Relaxed structures: Co5Pd

Films of Co5Pd with (10-10) faces were cut to different thicknesses. Each has the bulk's composition, and bare surfaces. Indices refer to the conventional cell of the ordered crystal (P-3m1). On the cubic axes of the simpler crystal in which Co and Pd aren't told apart, (10-10) is of the type {211}. The in-plane lattice was held at the bulk's, and all atoms relaxed.

The (10-10) surface of Co5Pd (P-3m1), 4.4 Å film, spin-polarized, relaxed in r2SCAN:
12
Lattice="2.5501 0 0 0 12.3816 0 0 0 16.6512" pbc="T T F"
Co 0 8.342 6.702
Co 0 1.96 6.751
Pd 1.275 6.136 7.099
Co 1.275 0.014 7.331
Co 0 10.352 7.856
Co 0 4.017 7.95
Co 1.275 8.365 8.701
Co 1.275 2.03 8.796
Co 0 12.368 9.32
Pd 0 6.246 9.552
Co 1.275 4.04 9.949
Co 1.275 10.422 9.9

The (10-10) surface of Co5Pd (P-3m1), 4.4 Å film, spin-polarized, relaxed in PBEsol:
12
Lattice="2.5296 0 0 0 12.2025 0 0 0 16.6512" pbc="T T F"
Co 0 8.241 6.707
Co 0 1.99 6.802
Pd 1.265 6.071 7.11
Co 1.265 0.033 7.337
Co 0 10.219 7.828
Co 0 3.978 7.956
Co 1.265 8.224 8.695
Co 1.265 1.983 8.823
Co 0 12.17 9.314
Pd 0 6.132 9.541
Co 1.265 10.212 9.849
Co 1.265 3.961 9.944

The (10-10) surface of Co5Pd (P-3m1), 6.6 Å film, spin-polarized, relaxed in r2SCAN:
18
Lattice="2.5501 0 0 0 12.3816 0 0 0 18.842" pbc="T T F"
Co 0 8.33 6.668
Co 0 1.934 6.77
Pd 1.275 6.088 6.992
Co 1.275 12.376 7.383
Co 0 10.346 7.917
Co 0 3.99 7.975
Co 1.275 8.336 8.66
Co 1.275 2.047 8.803
Co 0 0 9.421
Pd 0 6.191 9.421
Co 1.275 10.334 10.039
Co 1.275 4.045 10.182
Co 0 2.036 10.925
Co 0 8.392 10.867
Co 1.275 0.006 11.459
Pd 1.275 6.293 11.85
Co 0 10.448 12.072
Co 0 4.051 12.174

The (10-10) surface of Co5Pd (P-3m1), 6.6 Å film, spin-polarized, relaxed in PBEsol:
18
Lattice="2.5296 0 0 0 12.2025 0 0 0 18.842" pbc="T T F"
Co 0 8.254 6.705
Co 0 1.955 6.781
Pd 1.265 6.046 7.025
Co 1.265 0.017 7.385
Co 0 10.213 7.918
Co 0 3.941 7.972
Co 1.265 8.233 8.697
Co 1.265 2.006 8.798
Co 0 0 9.421
Pd 0 6.101 9.421
Co 1.265 10.196 10.044
Co 1.265 3.969 10.145
Co 0 1.989 10.924
Co 0 8.262 10.87
Co 1.265 12.186 11.457
Pd 1.265 6.156 11.817
Co 0 3.948 12.137
Co 0 10.248 12.061

The (10-10) surface of Co5Pd (P-3m1), 8.8 Å film, spin-polarized, relaxed in r2SCAN:
24
Lattice="2.5501 0 0 0 12.3816 0 0 0 21.0327" pbc="T T F"
Co 0 1.89 6.75
Co 0 8.329 6.71
Pd 1.275 6.086 6.927
Co 1.275 12.346 7.41
Co 0 3.96 7.963
Co 0 10.337 7.982
Co 1.275 8.342 8.705
Co 1.275 2.019 8.776
Pd 0 6.163 9.33
Co 0 0.002 9.452
Co 1.275 4.008 10.142
Co 1.275 10.343 10.1
Co 0 2.039 10.933
Co 0 8.373 10.891
Co 1.275 12.379 11.581
Pd 1.275 6.219 11.703
Co 0 4.039 12.328
Co 0 10.362 12.257
Co 1.275 2.044 13.05
Co 1.275 8.422 13.07
Co 0 0.036 13.622
Pd 0 6.295 14.106
Co 1.275 4.052 14.323
Co 1.275 10.492 14.283

The (10-10) surface of Co5Pd (P-3m1), 8.8 Å film, spin-polarized, relaxed in PBEsol:
24
Lattice="2.5296 0 0 0 12.2025 0 0 0 21.0327" pbc="T T F"
Co 0 8.249 6.731
Co 0 1.924 6.783
Pd 1.265 6.028 6.97
Co 1.265 12.194 7.436
Co 0 3.919 7.981
Co 0 10.205 7.994
Co 1.265 8.237 8.713
Co 1.265 1.992 8.794
Pd 0 6.084 9.347
Co 0 0.003 9.46
Co 1.265 3.95 10.14
Co 1.265 10.191 10.093
Co 0 2.012 10.94
Co 0 8.253 10.893
Co 1.265 12.2 11.573
Pd 1.265 6.118 11.686
Co 0 10.211 12.239
Co 0 3.966 12.319
Co 1.265 1.997 13.038
Co 1.265 8.284 13.052
Co 0 0.008 13.597
Pd 0 6.175 14.062
Co 1.265 10.278 14.25
Co 1.265 3.954 14.301
